Relaxed structures: TiMn2Cd

In TiMn2Cd, a fraction x of the Mn atoms was replaced by Pd. Every composition used one cell of 8 atoms with 4 of these sites, and the atoms and the lattice relaxed.

Ti2Mn3PdCd2 (Fmmm), spin-polarized, relaxed in r2SCAN (VASP) (doubtful):
{"group": "Fmmm", "cell": {"a": 7.306, "b": 8.468, "c": 8.6}, "sites": [["Cd", "8d", 0.25, 0, 0.25], ["Mn", "4b", 0, 0, 0.5], ["Mn", "8c", 0, 0.25, 0.25], ["Pd", "4a", 0, 0, 0], ["Ti", "8e", 0.25, 0.25, 0]]}

TiMnPdCd (Pmmm), spin-polarized, relaxed in r2SCAN (VASP) (doubtful):
{"group": "Pmmm", "cell": {"a": 3.907, "b": 4.066, "c": 4.166}, "sites": [["Cd", "1g", 0, 0.5, 0.5], ["Mn", "1f", 0.5, 0.5, 0], ["Pd", "1d", 0.5, 0, 0.5], ["Ti", "1a", 0, 0, 0]]}

Ti2MnPd3Cd2 (Fmmm), spin-polarized, unstable to distortion according to a learned potential, relaxed in r2SCAN (VASP) (doubtful):
{"group": "Fmmm", "cell": {"a": 6.224, "b": 9.164, "c": 9.268}, "sites": [["Cd", "8d", 0.25, 0, 0.25], ["Mn", "4b", 0, 0, 0.5], ["Pd", "4a", 0, 0, 0], ["Pd", "8c", 0, 0.25, 0.25], ["Ti", "8e", 0.25, 0.25, 0]]}

TiPd2Cd (P4/mmm), relaxed in PBEsol (Quantum ESPRESSO):
{"group": "P4/mmm", "cell": {"a": 4.652, "c": 2.943}, "sites": [["Cd", "1c", 0.5, 0.5, 0], ["Pd", "2e", 0, 0.5, 0.5], ["Ti", "1a", 0, 0, 0]]}

TiPd2Cd (P4/mmm), relaxed in r2SCAN (VASP):
{"group": "P4/mmm", "cell": {"a": 4.69, "c": 2.975}, "sites": [["Cd", "1c", 0.5, 0.5, 0], ["Pd", "2e", 0, 0.5, 0.5], ["Ti", "1a", 0, 0, 0]]}
